Relaxed structures: NbSSe

In NbSSe, every Nb atom was replaced by V, Ta or W. Each began in the structure of NbSSe, and the atoms and the lattice relaxed within its symmetry.

VSSe (P-6m2), spin-polarized, relaxed in PBE+D3(BJ) (VASP):
{"group": "P-6m2", "cell": {"a": 3.221, "c": 11.508}, "sites": [["S", "2g", 0, 0, 0.1256], ["Se", "2h", "1/3", "2/3", 0.3604], ["V", "1e", "2/3", "1/3", 0], ["V", "1f", "2/3", "1/3", 0.5]]}

TaSSe (P-6m2), relaxed in PBE+D3(BJ) (VASP):
{"group": "P-6m2", "cell": {"a": 3.36, "c": 12.022}, "sites": [["S", "2g", 0, 0, 0.1285], ["Se", "2h", "1/3", "2/3", 0.3581], ["Ta", "1e", "2/3", "1/3", 0], ["Ta", "1f", "2/3", "1/3", 0.5]]}

WSSe (P-6m2), relaxed in PBE+D3(BJ) (VASP):
{"group": "P-6m2", "cell": {"a": 3.221, "c": 12.591}, "sites": [["S", "2g", 0, 0, 0.1231], ["Se", "2h", "1/3", "2/3", 0.3644], ["W", "1e", "2/3", "1/3", 0], ["W", "1f", "2/3", "1/3", 0.5]]}

VSSe (P-6m2), held on the lattice of NbSSe, spin-polarized, relaxed in PBE+D3(BJ) (VASP):
{"group": "P-6m2", "cell": {"a": 3.358, "c": 11.83}, "sites": [["S", "2g", 0, 0, 0.1204], ["Se", "2h", "1/3", "2/3", 0.3664], ["V", "1e", "2/3", "1/3", 0], ["V", "1f", "2/3", "1/3", 0.5]]}
